Computed properties of TiSn3S7Se (P3m1)

The starting structure is that of SnS2 (P6_3mc), with 1/4 of the Sn replaced by Ti and 1/8 of the S replaced by Se in one ordered arrangement.

We optimised the atoms and lattice with plane-wave PBE+D3(BJ) in VASP, keeping the symmetry. We then ran the hybrid HSE06 (VASP) on the result. For comparison we relaxed it with the machine-learned potential PET-OMat-S+D3(BJ).

Computing times, on virtual CPUs of a shared server
Method | k-points | One run
PBE+D3(BJ) (VASP) | 8×8×1 | 3.4 min on 1 CPU
LAK (VASP) | 8×8×1 | 22 min on 2 CPUs
HSE06 (VASP) | 4×4×1 | 2.2 min on 6 CPUs
PET-OMat-S+D3(BJ) | n/a | under 1 s on 1 CPU
One run is the wall time to compute the 12-atom cell from scratch, at fixed geometry with those k-points, plus any analysis of its bands, orbitals and charges, which differs between methods.

The formation energy's elemental references include the S8 molecule.

The crystal is trigonal (P3m1). Its primitive cell in extended XYZ format, in Å:
12
Lattice="3.1324 0 -1.8085 -3.1324 0 -1.8085 0 23.3295 0" pbc="T T T"
S -1.044 20.324 -1.808
S 1.044 23.315 -1.808
S 1.044 17.421 -1.808
S 0 2.872 0
S -1.044 8.745 -1.808
S 1.044 11.737 -1.808
S 1.044 5.864 -1.808
Ti -1.044 16.162 -1.808
Se 0 14.611 0
Sn 0 21.818 0
Sn -1.044 4.366 -1.808
Sn 0 10.239 0

Ti has 3 S at 2.44 and 3 Se at 2.60 Å; Sn has 6 S at 2.57 Å.

At 0 K, PET-OMat-S+D3(BJ) finds it unstable, with imaginary vibration in a supercell of 48 atoms (down to 50i cm⁻¹).

Band gap (eV): PBE+D3(BJ) gives 0.10, HSE06 gives 0.78
Formation energy (eV/atom): PBE+D3(BJ) gives −0.694, PET-OMat-S+D3(BJ) gives −0.711
Volume per atom (Å³): PBE+D3(BJ) gives 22.03, PET-OMat-S+D3(BJ) gives 22.08
Bulk modulus (GPa): PET-OMat-S+D3(BJ) gives 38